Triclinic AsSe2S3F from first principles

AsSe2S3F was built from AsS5F (P1) by replacing 40% of the S by Se in an ordered pattern.

The geometry is from rVV10 (420 eV cutoff). Values from the hybrid HSE06+D3(BJ) follow a separate relaxation.

Computing times, on virtual CPUs of a shared AMD EPYC server
Method | k-points | One run
rVV10 | 6×6×3 | 50 s on 1 CPU
r2SCAN+D3(BJ) | 6×6×3 | 45 s on 1 CPU
HSE06+D3(BJ) | 4×4×2 | 1.7 min on 1 CPU
One run is the wall time to compute the 7-atom cell from scratch, at fixed geometry with those k-points, plus any analysis of its bands, orbitals and charges, which differs between methods. Semilocal runs correct the energies, forces and stresses of HSE06+D3(BJ) for a coarse k-mesh, and a single run's time leaves them out.

The formation energy's elemental references include the S8 molecule. HSE06+D3(BJ): In tests on layered crystals, this functional made a layer's own lattice about 1% too small, and put the layers about 3% too close. The HSE06+D3(BJ) k-mesh is coarse, which can put its gap about 0.05 eV off. The geometry comes from the rVV10 functional, which tends to make lattice constants too large, by up to about 3%.

data_AsSe2S3F
_symmetry_space_group_name_H-M 'P1'
_symmetry_Int_Tables_number 1
_cell_length_a 4.214
_cell_length_b 4.783
_cell_length_c 8.834
_cell_angle_alpha 104.81
_cell_angle_beta 98.76
_cell_angle_gamma 95.29
loop_
_atom_site_label
_atom_site_fract_x
_atom_site_fract_y
_atom_site_fract_z
F1 0.1802 0.534 0.9542
S1 0.7872 0.8871 0.2161
Se1 0.2372 0.0602 0.6661
S2 0.2506 0.6352 0.4782
S3 0.5523 0.3927 0.5863
Se2 0.5137 0.2163 0.131
As1 0.9873 0.877 0.9877

Band gap (eV): rVV10 gives 0.74, HSE06+D3(BJ) gives 1.47
Formation energy (eV/atom): rVV10 gives −0.411, HSE06+D3(BJ) gives −0.391
Volume per atom (Å³): rVV10 gives 24.08, HSE06+D3(BJ) gives 23.58
Bulk modulus (GPa): rVV10 gives 17, HSE06+D3(BJ) gives 15

In rVV10 the gap is indirect; the valence edge is mainly S p and Se p; the conduction edge is mainly S p and Se p. AFQMC in a DFT program has no result, as its walk didn't settle on one state with a clear sign. The machine-learned potential SevenNet-0+D3(BJ) has no result, as it relaxes the crystal to another structure.

At 0 K, rVV10 finds no imaginary vibration at the zone centre.